Trigonal WMo3Ni from first principles

The starting structure is that of Mo (Fm-3m), with 1/5 of the Mo replaced by W and 1/5 of the Mo replaced by Ni in one ordered arrangement.

r2SCAN: meta-GGA DFT (VASP), gave the structure
PBEsol: plane-wave DFT (Quantum ESPRESSO), relaxed for itself
PET-OMat-S: machine-learned potential, relaxed for itself
LDA: all-electron DFT (Elk), at the r2SCAN geometry

Computing times, on virtual CPUs of a shared Intel Xeon server
Method | k-points | One run
r2SCAN (VASP) | 15×15×15 | not given
PBEsol (Quantum ESPRESSO) | 15×15×15 | 8.1 min on 16 CPUs
LDA (Elk) | 15×15×15 | not given
MS1 (VASP) | 15×15×15 | not given
PET-OMat-S | n/a | under 1 s on 1 CPU
One run is the wall time to compute the 5-atom cell from scratch, at fixed geometry with those k-points, plus any analysis of its bands, orbitals and charges, which differs between methods.

A machine-learned potential finds that this structure, once disturbed, distorts and gains at least 295 meV per atom. The properties listed below are for a state with no moment on Ni. The density of states is a broadened average over interpolated bands, and can be 20% or more from the value at the Fermi level itself. The k-mesh alone can make changes of about 3% in the density of states, so its trend here is hardly resolved.

Property | r2SCAN | PBEsol | PET-OMat-S | LDA
Formation energy (eV/atom) | 0.409 | 0.356 | 0.343 | n/a
Volume per atom (Å³) | 15.05 | 14.70 | 15.19 | n/a
Density of states at E_F (states/eV per atom) | 0.95 | 1.05 | n/a | 1.05

It has no band gap in r2SCAN. The force field EAM disagrees on the volume per atom, giving 16.29 Å³.

At 0 K, PET-OMat-S finds it unstable, with imaginary vibration at the zone centre (down to 43i cm⁻¹). In r2SCAN it is unstable against its elements.

Trigonal, R3m (No. 160, hexagonal axes), with a = 2.721 Å, c = 35.205 Å
Ni 3a (0, 0, 0)
Mo 3a (0, 0, 0.3943), 3a (0, 0, 0.7979), 3a (0, 0, 0.2020)
W 3a (0, 0, 0.6058)